Computed properties of WMoTe4 (Pmn21)

The starting structure is that of WTe2 (Pmn2_1), with 1/2 of the W replaced by Mo in one ordered arrangement.

Method
PBE+D3(BJ): plane-wave DFT, gave the structure
r2SCAN+D3(BJ)+SOC: meta-GGA DFT, at the PBE+D3(BJ) geometry

Computing times, on virtual CPUs of a shared Intel Xeon (Granite Rapids) server
Method | k-points | One run
PBE+D3(BJ) | 9×5×3 | 4.1 min on 1 CPU
r2SCAN+D3(BJ)+SOC | 9×5×3 | 8.4 min on 4 CPUs
One run is the wall time to compute the 12-atom cell from scratch, at fixed geometry with those k-points, plus any analysis of its bands, orbitals and charges, which differs between methods.

The density of states is a broadened average over interpolated bands, and can be 20% or more from the value at the Fermi level itself.

Structure
The crystal is orthorhombic (Pmn21). Its primitive cell in POSCAR format:
WMoTe4
1.0
3.4853 0 0
0 6.293 0
0 0 13.4085
Mo Te W
2 8 2
Direct
0.5 0.3961 0.9998
0 0.6039 0.4998
0.5 0.7891 0.9009
0 0.2109 0.4009
0.5 0.7041 0.3528
0 0.2959 0.8528
0 0.8595 0.6625
0.5 0.1405 0.1625
0 0.6444 0.114
0.5 0.3556 0.614
0.5 0.9623 0.5152
0 0.0377 0.0152

Properties
Formation energy (eV/atom): PBE+D3(BJ) gives −0.163
Volume per atom (Å³): PBE+D3(BJ) gives 24.51
Density of states within 0.4 eV of E_F (states/eV per atom): PBE+D3(BJ) gives 0.33, r2SCAN+D3(BJ)+SOC gives 0.28

It has no band gap in PBE+D3(BJ), and the states at the Fermi level are mainly Te p, Mo d and W d.